Relaxed structures: TaMoSi

The outermost plane of Ta on both faces of a (010) film of TaMoSi was replaced by Ti, V or Nb. The film has 24 atoms in its cell. They relaxed, at the in-plane lattice that an earlier step gave it.

A (010) film of TaMoSi, about 12 Å thick ({100} on the underlying tetragonal axes), relaxed in PBEsol:
24
Lattice="6.004 0 0 0 4.9935 0 0 0 24.1085" pbc="T T F"
Ta 2.804 1.248 6.833
Mo 1.185 3.745 6.894
Si 5.091 0.043 7.32
Si 5.091 2.454 7.32
Ta 3.077 3.745 8.517
Mo 1.037 1.248 8.626
Mo 4.113 1.248 9.459
Ta 5.96 3.745 9.527
Si 2.1 2.503 10.567
Si 2.1 4.987 10.567
Ta 5.997 1.248 11.459
Mo 4.096 3.745 11.566
Mo 1.094 3.745 12.542
Ta 2.995 1.248 12.649
Si 5.102 2.503 13.542
Si 5.102 4.987 13.542
Mo 1.111 1.248 14.649
Ta 2.958 3.745 14.582
Mo 4.039 1.248 15.482
Ta 0.075 3.745 15.592
Si 2.09 0.043 16.788
Si 2.09 2.454 16.788
Mo 4.187 3.745 17.214
Ta 5.805 1.248 17.276

A (010) film of TaMoSi, about 12 Å thick ({100} on the underlying tetragonal axes), relaxed in r2SCAN:
24
Lattice="6.004 0 0 0 4.9935 0 0 0 24.1085" pbc="T T F"
Ta 2.812 1.248 6.784
Mo 1.189 3.745 6.824
Si 5.095 0.04 7.297
Si 5.095 2.457 7.297
Ta 3.065 3.745 8.483
Mo 1.041 1.248 8.598
Mo 4.115 1.248 9.438
Ta 5.955 3.745 9.513
Si 2.098 2.504 10.55
Si 2.098 4.987 10.55
Ta 6 1.248 11.465
Mo 4.091 3.745 11.569
Mo 1.089 3.745 12.539
Ta 2.998 1.248 12.643
Si 5.1 2.504 13.558
Si 5.1 4.987 13.558
Ta 2.953 3.745 14.595
Mo 1.113 1.248 14.671
Mo 4.043 1.248 15.51
Ta 0.063 3.745 15.625
Si 2.093 0.04 16.812
Si 2.093 2.457 16.812
Ta 5.814 1.248 17.325
Mo 4.191 3.745 17.285

A (010) film of TaMoSi, about 12 Å thick ({100} on the underlying tetragonal axes), with Ti for the outermost Ta, spin-polarized, relaxed in PBEsol:
24
Lattice="6.004 0 0 0 4.9935 0 0 0 23.4425" pbc="T T F"
Ti 2.835 1.248 6.51
Mo 1.149 3.745 6.62
Si 5.073 0.056 6.989
Si 5.073 2.441 6.989
Ta 3.07 3.745 8.185
Mo 1.031 1.248 8.285
Mo 4.137 1.248 9.133
Ta 5.965 3.745 9.188
Si 2.107 2.498 10.23
Si 2.107 4.992 10.23
Ta 6.001 1.248 11.127
Mo 4.102 3.745 11.234
Mo 1.101 3.745 12.208
Ta 2.999 1.248 12.316
Si 5.109 2.498 13.212
Si 5.109 4.992 13.212
Mo 1.135 1.248 14.309
Ta 2.963 3.745 14.255
Mo 4.033 1.248 15.158
Ta 0.068 3.745 15.258
Si 2.071 0.056 16.453
Si 2.071 2.441 16.453
Mo 4.151 3.745 16.823
Ti 5.837 1.248 16.933

A (010) film of TaMoSi, about 12 Å thick ({100} on the underlying tetragonal axes), with Ti for the outermost Ta, spin-polarized, relaxed in r2SCAN (doubtful):
24
Lattice="6.004 0 0 0 4.9935 0 0 0 23.4425" pbc="T T F"
Ti 2.815 1.248 6.382
Mo 1.172 3.745 6.512
Si 5.08 0.051 6.971
Si 5.08 2.446 6.971
Ta 3.052 3.745 8.142
Mo 1.045 1.248 8.248
Mo 4.147 1.248 9.131
Ta 5.954 3.745 9.181
Si 2.105 2.498 10.205
Si 2.105 4.993 10.205
Ta 6.002 1.248 11.137
Mo 4.094 3.745 11.247
Mo 1.092 3.745 12.195
Ta 3 1.248 12.305
Si 5.107 2.498 13.237
Si 5.107 4.993 13.237
Mo 1.145 1.248 14.312
Ta 2.952 3.745 14.262
Mo 4.047 1.248 15.195
Ta 0.05 3.745 15.301
Si 2.078 0.051 16.471
Si 2.078 2.446 16.471
Mo 4.174 3.745 16.93
Ti 5.817 1.248 17.061

A (010) film of TaMoSi, about 12 Å thick ({100} on the underlying tetragonal axes), with V for the outermost Ta, spin-polarized, relaxed in PBEsol:
24
Lattice="6.004 0 0 0 4.9935 0 0 0 23.4425" pbc="T T F"
Mo 1.144 3.745 6.598
V 2.864 1.248 6.655
Si 5.057 0.046 7.005
Si 5.057 2.451 7.005
Mo 1.096 1.248 8.226
Ta 3.057 3.745 8.184
Mo 4.134 1.248 9.158
Ta 5.963 3.745 9.191
Si 2.097 2.498 10.231
Si 2.097 4.992 10.231
Ta 5.997 1.248 11.127
Mo 4.091 3.745 11.232
Mo 1.089 3.745 12.211
Ta 2.995 1.248 12.316
Si 5.099 2.498 13.212
Si 5.099 4.992 13.212
Mo 1.132 1.248 14.284
Ta 2.961 3.745 14.251
Mo 4.098 1.248 15.216
Ta 0.055 3.745 15.258
Si 2.055 0.046 16.437
Si 2.055 2.451 16.437
V 5.866 1.248 16.787
Mo 4.146 3.745 16.844

A (010) film of TaMoSi, about 12 Å thick ({100} on the underlying tetragonal axes), with V for the outermost Ta, spin-polarized, relaxed in r2SCAN (doubtful):
24
Lattice="6.004 0 0 0 4.9935 0 0 0 23.4425" pbc="T T F"
V 2.845 1.248 6.484
Mo 1.151 3.745 6.522
Si 5.061 0.048 6.986
Si 5.061 2.449 6.986
Ta 3.032 3.745 8.147
Mo 1.069 1.248 8.225
Mo 4.145 1.248 9.15
Ta 5.969 3.745 9.175
Si 2.107 0 10.214
Si 2.107 2.497 10.214
Ta 0.002 1.248 11.129
Mo 4.098 3.745 11.242
Mo 1.096 3.745 12.201
Ta 3.004 1.248 12.313
Si 5.109 0 13.229
Si 5.109 2.497 13.229
Mo 1.143 1.248 14.293
Ta 2.967 3.745 14.268
Mo 4.071 1.248 15.218
Ta 0.03 3.745 15.296
Si 2.059 0.048 16.456
Si 2.059 2.449 16.456
Mo 4.153 3.745 16.921
V 5.847 1.248 16.958

A (010) film of TaMoSi, about 12 Å thick ({100} on the underlying tetragonal axes), with Nb for the outermost Ta, relaxed in PBEsol:
24
Lattice="6.004 0 0 0 4.9935 0 0 0 23.4425" pbc="T T F"
Nb 2.807 1.248 6.461
Mo 1.159 3.745 6.579
Si 5.078 0.044 7.003
Si 5.078 2.453 7.003
Ta 3.066 3.745 8.186
Mo 1.074 1.248 8.267
Mo 4.125 1.248 9.142
Ta 5.961 3.745 9.197
Si 2.104 2.501 10.233
Si 2.104 4.989 10.233
Ta 6.002 1.248 11.125
Mo 4.096 3.745 11.235
Mo 1.094 3.745 12.208
Ta 3 1.248 12.317
Si 5.106 2.501 13.21
Si 5.106 4.989 13.21
Ta 2.959 3.745 14.246
Mo 1.123 1.248 14.3
Mo 4.076 1.248 15.176
Ta 0.064 3.745 15.256
Si 2.076 0.044 16.44
Si 2.076 2.453 16.44
Mo 4.161 3.745 16.863
Nb 5.809 1.248 16.982

A (010) film of TaMoSi, about 12 Å thick ({100} on the underlying tetragonal axes), with Nb for the outermost Ta, relaxed in r2SCAN:
24
Lattice="6.004 0 0 0 4.9935 0 0 0 23.4425" pbc="T T F"
Nb 2.813 1.248 6.395
Mo 1.156 3.745 6.518
Si 5.078 0.043 6.979
Si 5.078 2.453 6.979
Mo 1.082 1.248 8.233
Ta 3.053 3.745 8.152
Mo 4.13 1.248 9.124
Ta 5.957 3.745 9.181
Si 2.103 2.501 10.216
Si 2.103 4.989 10.216
Ta 0.002 1.248 11.13
Mo 4.093 3.745 11.239
Mo 1.091 3.745 12.203
Ta 3.004 1.248 12.313
Si 5.105 2.501 13.226
Si 5.105 4.989 13.226
Mo 1.128 1.248 14.319
Ta 2.955 3.745 14.262
Mo 4.084 1.248 15.209
Ta 0.051 3.745 15.29
Si 2.076 0.043 16.463
Si 2.076 2.453 16.463
Mo 4.158 3.745 16.925
Nb 5.815 1.248 17.048
